NaAlOSe (Pmm2)

This crystal was derived from AgAlOSe (P2; itself made from CuO by substitution) by replacing Ag by Na.

Structure relaxed by PBE+D3(BJ) in the program VASP.

Computing times, on virtual CPUs of a shared server
Method | k-points | One run
PBE+D3(BJ) (VASP) | 7×6×12 | 1.8 min on 1 CPU
One run is the wall time to compute the 4-atom cell from scratch, at fixed geometry with those k-points, plus any analysis of its bands, orbitals and charges, which differs between methods.

An atom moved by 1.7 Å as the cell relaxed, so its bonds may not be those that it was built with. The cell's proportions changed by 40% as it relaxed. A machine-learned potential finds that this structure, once disturbed, distorts and gains at least 220 meV per atom. The density of states is a broadened average over interpolated bands, and can be 20% or more from the value at the Fermi level itself. In a related crystal, the density of states at E_F still moved on a denser k-mesh. The Fermi velocity is from interpolated bands, which at times puts it 10 to 20% too low.

Orthorhombic, Pmm2 (No. 25), with a = 3.037 Å, b = 3.838 Å, c = 6.560 Å
O 1d (1/2, 1/2, 0.779)
Al 1b (0, 1/2, 0.938)
Se 1d (1/2, 1/2, 0.230)
Na 1c (1/2, 0, 0.552)

Formation energy (eV/atom): PBE+D3(BJ) gives −1.248
Volume per atom (Å³): PBE+D3(BJ) gives 19.12
Density of states at E_F (states/eV per atom): PBE+D3(BJ) gives 0.23
Mean Fermi velocity (10⁵ m/s): PBE+D3(BJ) gives 5.3

It has no band gap in PBE+D3(BJ).